Zn3Hg3S5Se (P1)

Zn3Hg3S5Se was derived from Zn6S5Se (R3; itself made from ZnS by substitution) by replacing 50% of the Zn by Mg in an ordered pattern, then replacing Mg by Hg.

We optimised the atoms and lattice with plane-wave r2SCAN in VASP. We then ran the hybrid HSE06 (VASP) on the result. For comparison we relaxed it with PBEsol (VASP) and the machine-learned potential SevenNet-l3i5.

Computing times, on virtual CPUs of a shared AMD EPYC server
Method | k-points | One run
r2SCAN (VASP) | 6×6×6 | not given
r2SCAN (GPAW) | 6×6×6 | 43 min on 8 CPUs
PBEsol (VASP) | 6×6×6 | not given
HSEsol (VASP) | 3×3×3 | not given
HSE06 (VASP) | 6×6×6 | not given
SevenNet-l3i5 | n/a | under 1 s on 1 CPU
One run is the wall time to compute the 12-atom cell from scratch, at fixed geometry with those k-points, plus any analysis of its bands, orbitals and charges, which differs between methods. HSE06 (VASP) takes its exact exchange from every second k-point along each axis.

Spin-orbit coupling is left out of the properties listed below, though the crystal holds Hg. The formation energy's elemental references include the S8 molecule.

The crystal is triclinic, P1 (No. 1), with a = 6.959 Å, b = 6.982 Å, c = 7.680 Å, α = 89.8°, β = 63.3°, γ = 60.2°. Its sites are S (0.774, 0.761, 0.369), (0.413, 0.320, 0.872), (0.401, 0.460, 0.354), (0.083, 0.148, 0.384), (0.781, 0.600, 0.866); Zn (0.996, 0.649, 0.010), (0.647, 0.353, 0.997), (0.002, 0.500, 0.503); Hg (0.676, 0.162, 0.475), (0.326, 0.829, 0.515), (0.363, 0.999, 0.995); Se (0.039, 0.970, 0.910).

Property | r2SCAN | HSE06 | PBEsol | SevenNet-l3i5
Band gap (eV) | 0.94 | 1.56 | 0.50 | n/a
Formation energy (eV/atom) | −0.563 | n/a | −0.467 | −0.452
Volume per atom (Å³) | 23.10 | n/a | 22.63 | 23.95
Harmonic-mean electron mass (m_e) | 0.108 | n/a | 0.069 | n/a
Harmonic-mean hole mass (m_e) | 0.27 | n/a | 0.18 | n/a

In r2SCAN the gap is direct; the conduction edge is mainly Hg s and S s.